Relaxed structures: Sc4S3Se3

In a sheet of Sc4S3Se3, every S atom was replaced by O or Te. Each began in the structure of Sc4S3Se3, and the atoms and the in-plane lattice relaxed within its symmetry.

A sheet of Sc4S3Se3, relaxed in PBE (VASP):
10
Lattice="-3.8095 0 0 0 -6.6018 0 0 0 19.1722" pbc="T T F"
Se 0 -4.41 6.481
S -1.905 -1.092 6.63
Sc 0 -2.156 7.812
Sc -1.905 -5.547 7.869
Se -1.905 -3.301 9.586
S 0 0 9.586
Sc -1.905 -1.055 11.303
Sc 0 -4.445 11.36
S -1.905 -5.509 12.542
Se 0 -2.191 12.691

A sheet of Sc4O3Se3, unstable to distortion according to a learned potential, relaxed in PBE (VASP):
10
Lattice="-3.486 0 0 0 -6.2476 0 0 0 18.7016" pbc="T T F"
Se 0 -4.307 6.297
O -1.743 -1.047 7.096
Sc 0 -1.994 7.53
Sc -1.743 -5.455 7.904
Se -1.743 -3.124 9.351
O 0 0 9.351
Sc -1.743 -0.793 10.798
Sc 0 -4.254 11.171
O -1.743 -5.2 11.606
Se 0 -1.94 12.404
